Sm2Mn3Ir9 (Cmcm)

The starting structure is that of Tb2Ru3Ga9 (Cmcm), with Tb replaced by Sm, Ru replaced by Mn, and Ga replaced by Ir.

Method
VASP relaxed the atoms and the lattice in PBE, with PBE PAW potentials (Mn_pv, Sm_3, Ir), a 520 eV cutoff, Gaussian smearing of 0.1 eV and 4×4×3 k-points along the computed cell's own vectors. The spins are collinear and spin–orbit coupling is left out, so no moment has an orbital part. An atom's moment is the part within a sphere round it, so the atoms' moments needn't add up to the cell's. In a test, such moments on V to Ni lay typically 0.2 to 0.4 μB from measured ordered moments. In a test, a search of spin orders like the one below ended with antiparallel spins for three in four known antiferromagnets, and with parallel ones for seven in eight ferromagnets.

Computing times, on virtual CPUs of a shared Intel Xeon server
Method | k-points | Work | Runs | Total CPU time
PBE (VASP) | 4×4×3 | 1 cell of 28 atoms, relaxed | 7 | 13 h
A total includes any relaxation, mostly from another method's geometry, and further runs for band edges, spin states, other properties or references, whose cells and meshes can differ.

The 4f electrons of Sm are frozen in the core, as in Sm³⁺, so no computed moment includes theirs. By Hund's rules the free ion has 0.71 μB, from spin and orbit together, and a crystal's field can lower that. The PBE formation energy is against the pure elements, each relaxed by the same method, and has no fitted corrections. In a test on known compounds, such values lay typically 0.05 eV per atom from measured enthalpies, and over 0.18 in one case of ten. It doesn't show whether the crystal is stable against other compounds.

Results
Net spin moment of the 28-atom cell, without the 4f electrons of Sm: PBE gives 0.00 μB
Formation energy: PBE gives −0.253 eV/atom
Volume: PBE gives 16.27 Å³ per atom

In PBE the state given has antiparallel spins that cancel, and no gap or one of under 0.1 eV. Its spins started with sizes of 4 μB on Mn. The crystal was first relaxed from a start with parallel spins, and two other patterns of signs were then tried at that geometry. The lower lay 54 meV per atom of Mn below the first state, so it was relaxed in its turn and is the one given. The first had parallel spins, with a net moment of 11.89 μB for this cell. An order that wasn't tried may lie lower. The relaxation kept the symmetry of the atoms and their starting spins. Any distortions of under 0.02 Å were then averaged out.

Structure
The crystal is orthorhombic (Cmcm). Its 28-atom cell in fractional coordinates:
a, b, c = 7.636, 7.636, 8.95 Å; α, β, γ = 90°, 90°, 60.77°
Mn 0.677 0.677 0
Mn 0.323 0.323 0
Mn 0.323 0.323 0.5
Mn 0.677 0.677 0.5
Mn 0 0 0
Mn 0 0 0.5
Sm 0.3228 0.9854 0.25
Sm 0.6772 0.0146 0.75
Sm 0.0146 0.6772 0.25
Sm 0.9854 0.3228 0.75
Ir 0.8503 0.1497 0.25
Ir 0.1497 0.8503 0.75
Ir 0.6619 0.0048 0.0772
Ir 0.3381 0.9952 0.9228
Ir 0.3381 0.9952 0.5772
Ir 0.9952 0.3381 0.4228
Ir 0.6619 0.0048 0.4228
Ir 0.0048 0.6619 0.5772
Ir 0.0048 0.6619 0.9228
Ir 0.9952 0.3381 0.0772
Ir 0.6644 0.3356 0.5348
Ir 0.3356 0.6644 0.4652
Ir 0.3356 0.6644 0.0348
Ir 0.6644 0.3356 0.9652
Ir 0.4541 0.3453 0.25
Ir 0.5459 0.6547 0.75
Ir 0.6547 0.5459 0.25
Ir 0.3453 0.4541 0.75

Spin moments in μB, without the 4f electrons of Sm, in the same order of atoms:
PBE: 2.33 −2.27 2.27 −2.33 2.76 −2.77 0.00 0.00 0.00 0.00 0.00 0.00 −0.03 0.01 −0.01 −0.01 0.03 0.03 −0.03 0.01 0.00 0.00 0.00 0.00 0.00 0.00 0.00 0.00